Relaxed structures: Si3Ge3N8

In Si3Ge3N8, one N atom in 16 (site 4 of 8) was replaced by C, O or Se. All runs used one cell of 28 atoms, in which the atoms and the lattice relaxed.

Si3Ge3N8 (Cc), relaxed in PBEsol:
{"group": "Cc", "cell": {"a": 7.967, "b": 13.869, "c": 5.792, "beta": 90.6}, "sites": [["Ge", "4a", 0.0316, 0.4571, 0.3074], ["Ge", "4a", 0.2954, 0.2149, 0.804], ["Ge", "4a", 0.4563, 0.3776, 0.5116], ["N", "4a", 0.0005, 0.0081, 0.5092], ["N", "4a", 0.0083, 0.3283, 0.3703], ["N", "4a", 0.1418, 0.4758, 0.0338], ["N", "4a", 0.1492, 0.1942, 0.0409], ["N", "4a", 0.2222, 0.17, 0.5171], ["N", "4a", 0.3072, 0.0062, 0.7661], ["N", "4a", 0.3355, 0.3398, 0.2554], ["N", "4a", 0.3357, 0.3445, 0.7674], ["Si", "4a", 0.1767, 0.2546, 0.3016], ["Si", "4a", 0.2093, 0.0442, 0.507], ["Si", "4a", 0.3302, 0.4138, 0.012]]}

C substituting for N (site 4 of 8) in Si3Ge3N8 (Cc), 1 in 16, spin-polarized, relaxed in PBEsol:
28
Lattice="0.0308 -0.001 5.7269 8.0653 -0.0024 0.0415 -4.0347 7.0039 -0.022" pbc="T T T"
N 0.073 4.591 0.739
Si 1.428 3.567 1.137
Ge -1.634 3.998 1.105
Ge 0.264 6.384 1.097
N -1.513 6.914 1.347
N 6.731 2.197 1.388
N 2.693 4.737 1.433
N 1.205 2.709 2.636
N 1.175 6.663 2.674
Ge -0.338 1.734 2.806
N -2.238 4.636 2.751
Si 2.663 5.786 2.817
Si -2.313 6.38 2.817
N 4.052 6.896 2.835
N 4.115 2.407 3.569
Ge 4.303 0.623 3.958
Ge 2.425 3.009 3.975
Si 5.46 3.422 4.005
N 2.524 0.099 4.207
N 2.741 4.802 4.211
N 6.726 2.244 4.289
N 5.245 4.211 5.53
N 5.144 0.386 5.567
N 1.877 2.397 5.639
C 0.033 0.097 5.693
Si 1.774 0.648 5.709
Si 6.66 1.222 5.705
Ge 3.727 5.243 5.7

O substituting for N (site 4 of 8) in Si3Ge3N8 (Cc), 1 in 16, spin-polarized, relaxed in PBEsol:
28
Lattice="0.0225 0.0088 5.7531 7.9385 0.0016 0.0311 -3.968 7.1025 -0.0051" pbc="T T T"
N 0.068 4.654 0.749
Ge -1.617 4.034 1.147
Ge 0.258 6.458 1.087
Si 1.411 3.611 1.161
N -1.544 6.999 1.327
N 6.595 2.231 1.409
N 2.648 4.77 1.501
N 1.183 2.707 2.633
N 1.117 6.74 2.691
Ge -0.335 1.699 2.809
N -2.199 4.708 2.791
Si -2.314 6.464 2.838
Si 2.607 5.848 2.859
N 3.954 6.972 2.855
N 4.053 2.425 3.568
Ge 4.236 0.64 3.967
Ge 2.379 3.071 3.982
Si 5.379 3.461 4.009
N 2.437 0.124 4.23
N 2.671 4.857 4.25
N 6.644 2.29 4.283
N 5.152 0.348 5.562
N 5.141 4.14 5.572
O 0.088 0.522 5.69
Si 1.737 0.747 5.724
Si 6.572 1.342 5.718
N 1.898 2.472 5.677
Ge 3.681 5.271 5.765

Se substituting for N (site 4 of 8) in Si3Ge3N8 (Cc), 1 in 16, relaxed in PBEsol:
28
Lattice="0.0457 -0.0154 5.7681 8.2096 -0.0672 0.0623 -4.1627 7.2592 -0.0499" pbc="T T T"
Si 2.103 0.738 0.019
Se -0.061 0.215 0.052
N 0.077 4.709 0.741
Ge -1.683 4.195 1.08
Ge 0.29 6.515 1.096
Si 1.412 3.626 1.164
N -1.489 7.114 1.363
N 6.661 2.338 1.466
N 2.679 4.792 1.467
N 1.182 2.726 2.628
N -2.244 4.823 2.738
N 1.251 6.848 2.656
Ge -0.419 1.678 2.816
Si -2.388 6.567 2.843
Si 2.738 5.876 2.85
N 4.148 6.861 2.941
N 4.183 2.456 3.579
Ge 4.432 0.633 3.893
Ge 2.443 3.022 3.93
Si 5.538 3.523 3.97
N 2.654 0.108 4.215
N 2.682 4.829 4.227
N 6.76 2.356 4.341
N 5.329 4.339 5.521
N 5.127 0.41 5.61
N 2.013 2.46 5.688
Ge 3.697 5.114 5.725
Si 6.419 1.527 5.787
